Crystal record: HfGaB4 (Immm)

HfGaB4 was modelled from AlB2 (P6/mmm) by replacing 50% of the Al by Ga in an ordered pattern, then replacing Al by Hf.

r2SCAN: meta-GGA DFT (VASP), gave the structure
RPA@r2SCAN: random-phase approximation (VASP), at the r2SCAN geometry
MACE-MPA-0: machine-learned potential, relaxed for itself

Computing times, on virtual CPUs of a shared Intel Xeon server
Method | k-points | One run
r2SCAN (VASP) | 15×15×15 | not given
MS2 (GPAW) | 15×15×15 | 7 min on 6 CPUs
v2-sregTM (VASP) | 15×15×15 | not given
HSE06 (VASP) | 12×12×12 | not given
RPA@r2SCAN (VASP) | n/a | not given
MACE-MPA-0 | n/a | under 1 s on 1 CPU
One run is the wall time to compute the 6-atom cell from scratch, at fixed geometry with those k-points, plus any analysis of its bands, orbitals and charges, which differs between methods. HSE06 (VASP) takes its exact exchange from every second k-point along each axis. The RPA's time for a cell covers about twenty starts of its program, on the primitive cell and several k-meshes, which count as one run.

The RPA's numerical error is about 5 meV per atom in a crystal with a clear gap and 15 in one without, or at times three times that, so it doesn't resolve smaller differences. Optical values are for the mean permittivity over polarisations, from direct transitions, broadened by 0.1 eV or more, and lack excitons, local fields and phonons. They have a k-mesh of their own (24×24×24), which can leave them a few per cent off. Free electrons have Gaussian fillings of 0.2 eV here, and an assumed damping of 0.1 eV. In tests on known metals, the reflectance of orange or red light was typically 5 points off, but up to 30 in coloured ones such as copper and gold. In tests on known crystals, the index and extinction at 193 nm were typically 0.1 off, and at times 0.6. The density of states is a broadened average over interpolated bands, and can be 20% or more from the value at the Fermi level itself.

{"space_group": "Immm (No. 71)", "abc_angstrom": [3.084, 5.161, 7.383], "angles": [90, 90, 90], "sites": [["B", "8l", 0, 0.3313, 0.2448], ["Ga", "2a", 0, 0, 0], ["Hf", "2c", 0, 0, 0.5]]}

Property | Method and value
Formation energy (eV/atom) | r2SCAN gives −0.262, RPA@r2SCAN gives −0.251, MACE-MPA-0 gives −0.294
Volume per atom (Å³) | r2SCAN gives 9.79, MACE-MPA-0 gives 9.80
Reflectance at 589 nm (%) | r2SCAN gives 53.4
Refractive index at 589 nm | r2SCAN gives 3.20
Extinction coefficient at 193 nm | r2SCAN gives 2.34
Bulk modulus (GPa) | MACE-MPA-0 gives 190
Density of states at E_F (states/eV per atom) | r2SCAN gives 0.18

It has no band gap in r2SCAN, and the states at the Fermi level are mainly Hf d and B p. It has none in HSE06 either.

At 0 K, MACE-MPA-0 finds a vibration that is very soft or unstable.